Triclinic Mg2Zn2Si3GeN8 from first principles

This crystal was modelled from MgZnGe2N4 (Pc; itself made from ZnGeN2 by substitution) by replacing 75% of the Ge by Si in an ordered pattern.

Our DFT code relaxed the cell in PBEsol, with our DFT code's soft PAW datasets, plane waves to 420 eV, Gaussian smearing of 0.02 eV. That geometry also served for the hybrid HSE06@PBE (GPAW).

Computing times, on virtual CPUs of a shared Intel Xeon (Granite Rapids) server
Method | k-points | One run
PBEsol (our DFT code) | 5×4×4 | 2.4 min on 1 CPU
r2SCAN+D3(BJ) (our DFT code) | 5×4×4 | 1.9 min on 1 CPU
HSE06@PBE (GPAW) | 3×2×3 | not given
One run is the wall time to compute the 16-atom cell from scratch, at fixed geometry with those k-points, plus any analysis of its bands, orbitals and charges, which differs between methods.

The HSE06@PBE k-mesh misses a band edge, which was reached by a step of 0.23 eV along the PBEsol bands.

The crystal is triclinic (P1). Its primitive cell in POSCAR format:
Mg2Zn2Si3GeN8
1.0
-5.053 0.0044 0.0051
-0.0056 6.3844 -0.0047
0.0054 0.0039 -5.3162
N Mg Zn Si Ge
8 2 2 3 1
Direct
0.6019 0.8925 0.3845
0.093 0.5967 0.609
0.0917 0.4039 0.1087
0.6001 0.0973 0.9064
0.6528 0.3584 0.4412
0.6546 0.6541 0.9437
0.1555 0.8481 0.053
0.1322 0.1481 0.5565
0.5075 0.3755 0.0825
0.5058 0.6297 0.5842
0.0021 0.8717 0.4112
0.0017 0.1249 0.9205
0.9985 0.6257 0.9275
0.5031 0.873 0.0711
0.9956 0.3775 0.4275
0.5 0.1229 0.5723

Property | PBEsol | HSE06@PBE
Band gap (eV) | 3.24 | 4.74
Formation energy (eV/atom) | −0.931 | n/a
Volume per atom (Å³) | 10.72 | n/a

In PBEsol the gap is indirect; the valence edge is mainly N p; the conduction edge is mainly N s and Zn s.

At 0 K, the machine-learned potential PET-MAD-S 1.6 finds no imaginary vibration in a supercell of 64 atoms. Its PBEsol energy of mixing from MgZnGe2N4 and MgZnSi2N4 in the Pc structure is +7 meV/atom.